Relaxed structures: GaGe2Sb

One point defect at a time was put into GaGe2Sb: Ga-on-Ge antisite; Ga-on-Sb antisite; Li interstitial. The perfect cell has 32 atoms. Its lattice was held, and the atoms relaxed.

A neutral Ga-on-Ge antisite in GaGe2Sb (I-42d), 32-atom cell, relaxed in r2SCAN:
32
Lattice="5.9179 -5.9179 0 -5.9179 -5.9179 0 0 5.9179 -11.8905" pbc="T T T"
Sb 2.964 -2.953 -11.876
Ga 5.916 -0.011 -11.868
Ge -1.299 -4.431 -10.393
Ge -4.592 -1.493 -10.398
Ge 1.296 -1.465 -10.408
Ge -1.301 1.461 -10.4
Ga 0.021 -2.954 -8.913
Sb -2.975 0.017 -8.915
Sb 2.969 -0.005 -8.909
Ga -0.004 2.958 -8.913
Ge -1.487 -1.658 -7.457
Ga 1.479 -4.238 -7.432
Ge 4.446 -1.658 -7.406
Ge 1.479 1.647 -7.432
Ga -2.955 -2.96 -5.951
Sb -0.01 -0.005 -5.954
Sb 0.016 -5.9 -5.948
Ga 2.938 -2.954 -5.95
Ge 1.633 -7.411 -4.465
Ge -1.658 -4.457 -4.464
Ge 4.258 -4.431 -4.47
Ge 1.663 -1.465 -4.455
Sb 0.004 -8.893 -2.96
Ga -2.966 -5.901 -2.951
Ga 2.961 -5.929 -2.995
Sb -0.005 -2.953 -2.987
Ge -1.479 -7.233 -1.486
Ge -4.44 -4.614 -1.453
Ge 1.481 -4.614 -1.519
Ge -1.479 -1.303 -1.486
Ga 0.007 -5.901 -0.022
Sb 2.954 -2.975 -0.012

A neutral Ga-on-Ge antisite in GaGe2Sb (I-42d), 32-atom cell, relaxed in PBEsol:
32
Lattice="5.9044 -5.9044 0 -5.9044 -5.9044 0 0 5.9044 -11.874" pbc="T T T"
Sb 2.958 -2.945 -11.858
Ga 5.901 -0.014 -11.848
Ge -1.295 -4.419 -10.378
Ge -4.582 -1.491 -10.383
Ge 1.29 -1.46 -10.394
Ge -1.297 1.457 -10.384
Ga 0.023 -2.948 -8.9
Sb -2.97 0.019 -8.9
Sb 2.962 -0.006 -8.896
Ga -0.005 2.951 -8.899
Ga 1.476 -4.227 -7.421
Ge -1.484 -1.655 -7.449
Ge 4.436 -1.655 -7.394
Ge 1.476 1.644 -7.421
Sb 0.018 -5.885 -5.943
Ga -2.947 -2.954 -5.944
Ga 2.93 -2.948 -5.942
Sb -0.01 -0.006 -5.946
Ge 1.63 -7.396 -4.46
Ge -1.655 -4.448 -4.458
Ge 4.247 -4.419 -4.465
Ge 1.662 -1.46 -4.449
Sb 0.005 -8.875 -2.955
Ga 2.955 -5.918 -2.994
Sb -0.006 -2.945 -2.985
Ga -2.96 -5.886 -2.944
Ge -1.476 -7.216 -1.484
Ge 1.478 -4.605 -1.522
Ge -1.476 -1.298 -1.484
Ge -4.43 -4.605 -1.447
Ga 0.008 -5.886 -0.024
Sb 2.947 -2.97 -0.014

A neutral Ga-on-Sb antisite in GaGe2Sb (I-42d), 32-atom cell, relaxed in r2SCAN:
{"group": "I-4", "cell": {"a": 8.369, "c": 23.781}, "sites": [["Ga", "2d", 0, 0.5, 0.75], ["Ga", "4e", 0, 0, 0.2533], ["Ga", "4f", 0, 0.5, 0.5004], ["Ga", "8g", 0.2452, 0.2479, 0.6271], ["Ge", "8g", 0.0139, 0.2326, 0.188], ["Ge", "8g", 0.0139, 0.2527, 0.6917], ["Ge", "8g", 0.0147, 0.7348, 0.437], ["Ge", "8g", 0.0156, 0.7357, 0.9366], ["Sb", "2a", 0, 0, 0], ["Sb", "2b", 0, 0, 0.5], ["Sb", "2c", 0, 0.5, 0.25], ["Sb", "8g", 0.2458, 0.7501, 0.6263]]}

A neutral Ga-on-Sb antisite in GaGe2Sb (I-42d), 32-atom cell, relaxed in PBEsol:
{"group": "I-4", "cell": {"a": 8.35, "c": 23.748}, "sites": [["Ga", "2d", 0, 0.5, 0.75], ["Ga", "4e", 0, 0, 0.2538], ["Ga", "4f", 0, 0.5, 0.5007], ["Ga", "8g", 0.245, 0.2475, 0.6272], ["Ge", "8g", 0.0137, 0.2532, 0.6918], ["Ge", "8g", 0.0139, 0.232, 0.188], ["Ge", "8g", 0.0151, 0.7344, 0.4371], ["Ge", "8g", 0.0159, 0.7358, 0.9364], ["Sb", "2a", 0, 0, 0], ["Sb", "2b", 0, 0, 0.5], ["Sb", "2c", 0, 0.5, 0.25], ["Sb", "8g", 0.2459, 0.7504, 0.6263]]}

A neutral Li interstitial in GaGe2Sb (I-42d), 32-atom cell, relaxed in r2SCAN:
33
Lattice="5.9179 -5.9179 0 -5.9179 -5.9179 0 0 5.9179 -11.8905" pbc="T T T"
Sb -2.959 -2.959 -11.885
Ga 0 -5.918 -11.842
Sb 2.959 -2.959 -11.816
Ge -1.31 -4.427 -10.39
Ge -4.608 -1.491 -10.39
Ge 1.279 -1.459 -10.384
Ge -1.279 1.459 -10.384
Ga -0.008 -2.953 -8.91
Sb -2.952 -0.006 -8.913
Sb 2.952 0.006 -8.913
Ga 0.008 2.953 -8.91
Ge 1.504 -4.235 -7.456
Ge 4.413 -1.683 -7.456
Ge -1.484 -1.66 -7.419
Ge 1.484 1.66 -7.419
Sb 0 -5.918 -6.032
Sb 0 0 -5.954
Ga -2.959 -2.959 -5.934
Ga 2.959 -2.959 -5.934
Ge 1.601 -7.358 -4.502
Ge -1.601 -4.478 -4.502
Ge 4.253 -4.462 -4.474
Ge 1.665 -1.456 -4.474
Sb -0.054 -8.866 -2.974
Ga -2.952 -5.919 -2.976
Ga 2.952 -5.917 -2.976
Sb 0.054 -2.97 -2.974
Li -2.959 -2.959 -2.885
Ge -1.496 -7.203 -1.467
Ge -4.46 -4.621 -1.46
Ge 1.496 -4.632 -1.467
Ge -1.458 -1.297 -1.46
Ga 0 -5.918 -0.002

A neutral Li interstitial in GaGe2Sb (I-42d), 32-atom cell, relaxed in PBEsol:
33
Lattice="5.9044 -5.9044 0 -5.9044 -5.9044 0 0 5.9044 -11.874" pbc="T T T"
Sb -2.952 -2.952 -11.87
Ga 0 -5.904 -11.82
Sb 2.952 -2.952 -11.797
Ge -1.308 -4.415 -10.375
Ge -4.597 -1.489 -10.375
Ge 1.273 -1.452 -10.371
Ge -1.273 1.452 -10.371
Ga -0.01 -2.944 -8.899
Sb -2.944 -0.007 -8.9
Sb 2.944 0.007 -8.9
Ga 0.01 2.944 -8.899
Ge 1.507 -4.217 -7.449
Ge -1.483 -1.661 -7.406
Ge 4.398 -1.688 -7.449
Ge 1.483 1.661 -7.406
Sb 0 -5.904 -6.041
Sb 0 0 -5.951
Ga -2.952 -2.952 -5.914
Ga 2.952 -2.952 -5.915
Ge 1.591 -7.336 -4.499
Ge -1.591 -4.473 -4.499
Ge 4.244 -4.457 -4.465
Ge 1.66 -1.447 -4.465
Sb -0.053 -8.846 -2.971
Ga -2.947 -5.898 -2.971
Ga 2.947 -5.911 -2.971
Sb 0.053 -2.963 -2.971
Li -2.952 -2.952 -2.88
Ge -1.495 -7.185 -1.468
Ge -4.452 -4.61 -1.455
Ge 1.495 -4.623 -1.468
Ge -1.452 -1.295 -1.455
Ga 0 -5.904 -0.008
